Relaxed structures: Ca2Au6Sb

The outermost plane of Au on both faces of a (10-10) film of Ca2Au6Sb was replaced by Cu, Ag or Pt. The film has 18 atoms in its cell. They relaxed, at the in-plane lattice that an earlier step gave it.

A (10-10) film of Ca2Au6Sb, about 11 Å thick (on the ordered crystal's own axes), relaxed in PBEsol:
18
Lattice="5.4598 0 0 0 6.3499 0 0 0 22.6471" pbc="T T F"
Au 3.477 3.175 6.638
Ca 4.467 0 6.985
Au 1.718 1.323 7.525
Au 1.718 5.027 7.525
Sb 5.453 3.175 8.532
Au 3.702 1.388 9.666
Au 3.702 4.962 9.666
Ca 0.943 0 10.368
Au 1.771 3.175 10.597
Au 3.689 0 12.05
Ca 4.517 3.175 12.279
Au 1.758 1.787 12.982
Au 1.758 4.563 12.982
Sb 0.007 0 14.115
Au 3.742 1.852 15.122
Au 3.742 4.498 15.122
Ca 0.993 3.175 15.662
Au 1.983 0 16.009

A (10-10) film of Ca2Au6Sb, about 11 Å thick (on the ordered crystal's own axes), relaxed in r2SCAN:
18
Lattice="5.4598 0 0 0 6.3499 0 0 0 22.6471" pbc="T T F"
Au 3.555 3.175 6.485
Ca 4.494 0 6.88
Au 1.743 1.33 7.379
Au 1.743 5.019 7.379
Sb 0.05 3.175 8.5
Au 3.718 1.396 9.616
Au 3.718 4.954 9.616
Ca 0.954 0 10.299
Au 1.769 3.175 10.625
Au 3.691 0 12.023
Ca 4.506 3.175 12.348
Au 1.742 1.779 13.032
Au 1.742 4.571 13.032
Sb 5.41 0 14.147
Au 3.717 1.845 15.268
Au 3.717 4.505 15.268
Ca 0.965 3.175 15.767
Au 1.905 0 16.162

A (10-10) film of Ca2Au6Sb, about 11 Å thick (on the ordered crystal's own axes), with Cu for the outermost Au, relaxed in PBEsol:
18
Lattice="5.4598 0 0 0 6.3499 0 0 0 22.3709" pbc="T T F"
Ca 4.243 0 6.982
Au 1.548 1.301 7.006
Au 1.548 5.049 7.006
Cu 2.875 3.175 8.031
Sb 5.449 3.175 8.195
Au 3.759 1.396 9.643
Au 3.759 4.954 9.643
Ca 1.069 0 10.082
Au 1.611 3.175 10.393
Au 3.849 0 11.978
Ca 4.391 3.175 12.289
Au 1.701 1.779 12.728
Au 1.701 4.571 12.728
Sb 0.011 0 14.176
Cu 2.585 0 14.34
Au 3.911 1.874 15.365
Ca 1.217 3.175 15.388
Au 3.911 4.476 15.365

A (10-10) film of Ca2Au6Sb, about 11 Å thick (on the ordered crystal's own axes), with Cu for the outermost Au, relaxed in r2SCAN:
18
Lattice="5.4598 0 0 0 6.3499 0 0 0 22.3709" pbc="T T F"
Au 1.61 1.316 6.826
Au 1.61 5.034 6.826
Ca 4.299 0 6.938
Cu 2.874 3.175 8.024
Sb 0.025 3.175 8.082
Au 3.848 1.414 9.648
Au 3.848 4.936 9.648
Ca 1.159 0 10.015
Au 1.597 3.175 10.368
Au 3.863 0 12.003
Ca 4.301 3.175 12.356
Au 1.612 1.761 12.723
Au 1.612 4.589 12.723
Cu 2.586 0 14.347
Sb 5.435 0 14.289
Ca 1.16 3.175 15.433
Au 3.85 1.859 15.545
Au 3.85 4.491 15.545

A (10-10) film of Ca2Au6Sb, about 11 Å thick (on the ordered crystal's own axes), with Ag for the outermost Au, relaxed in PBEsol:
18
Lattice="5.4598 0 0 0 6.3499 0 0 0 22.3709" pbc="T T F"
Ag 3.222 3.175 6.319
Ca 4.451 0 7.005
Au 1.706 1.338 7.584
Au 1.706 5.012 7.584
Sb 5.231 3.175 8.222
Au 3.727 1.377 9.659
Au 3.727 4.973 9.659
Ca 0.963 0 10.323
Au 1.666 3.175 10.285
Ca 4.497 3.175 12.048
Au 3.794 0 12.086
Au 1.732 1.798 12.712
Au 1.732 4.552 12.712
Sb 0.228 0 14.149
Au 3.754 1.837 14.787
Au 3.754 4.513 14.787
Ca 1.009 3.175 15.366
Ag 2.237 0 16.052

A (10-10) film of Ca2Au6Sb, about 11 Å thick (on the ordered crystal's own axes), with Ag for the outermost Au, relaxed in r2SCAN:
18
Lattice="5.4598 0 0 0 6.3499 0 0 0 22.3709" pbc="T T F"
Ag 3.58 3.175 6.288
Ca 4.567 0 6.808
Au 1.821 1.338 7.217
Au 1.821 5.012 7.217
Sb 0.095 3.175 8.344
Au 3.743 1.412 9.48
Au 3.743 4.938 9.48
Ca 0.976 0 10.188
Au 1.771 3.175 10.497
Au 3.688 0 11.874
Ca 4.484 3.175 12.182
Au 1.716 1.763 12.891
Au 1.716 4.587 12.891
Sb 5.365 0 14.027
Au 3.639 1.837 15.153
Au 3.639 4.513 15.153
Ca 0.892 3.175 15.563
Ag 1.88 0 16.082

A (10-10) film of Ca2Au6Sb, about 11 Å thick (on the ordered crystal's own axes), with Pt for the outermost Au, relaxed in PBEsol:
18
Lattice="5.4598 0 0 0 6.3499 0 0 0 22.3709" pbc="T T F"
Sb 4.989 3.175 6.846
Ca 4.104 0 7.405
Au 1.413 1.351 7.383
Au 1.413 4.999 7.383
Pt 3.093 3.175 8.558
Au 0.556 3.175 9.713
Ca 1.177 0 9.923
Au 3.9 1.333 10.286
Au 3.9 5.017 10.286
Au 1.559 1.842 12.085
Au 1.559 4.508 12.085
Ca 4.283 3.175 12.447
Au 4.904 0 12.658
Pt 2.367 0 13.813
Au 4.047 1.824 14.988
Ca 1.356 3.175 14.966
Au 4.047 4.526 14.988
Sb 0.471 0 15.525

A (10-10) film of Ca2Au6Sb, about 11 Å thick (on the ordered crystal's own axes), with Pt for the outermost Au, relaxed in r2SCAN:
18
Lattice="5.4598 0 0 0 6.3499 0 0 0 22.3709" pbc="T T F"
Sb 4.928 3.175 6.633
Ca 4.045 0 7.301
Au 1.337 1.365 7.317
Au 1.337 4.985 7.317
Pt 3.105 3.175 8.425
Au 0.63 3.175 9.758
Ca 1.166 0 9.901
Au 3.891 1.357 10.213
Au 3.891 4.993 10.213
Au 1.569 1.818 12.158
Au 1.569 4.532 12.158
Ca 4.294 3.175 12.47
Au 4.83 0 12.613
Pt 2.355 0 13.946
Au 4.123 1.81 15.054
Ca 1.415 3.175 15.07
Au 4.123 4.54 15.054
Sb 0.532 0 15.738
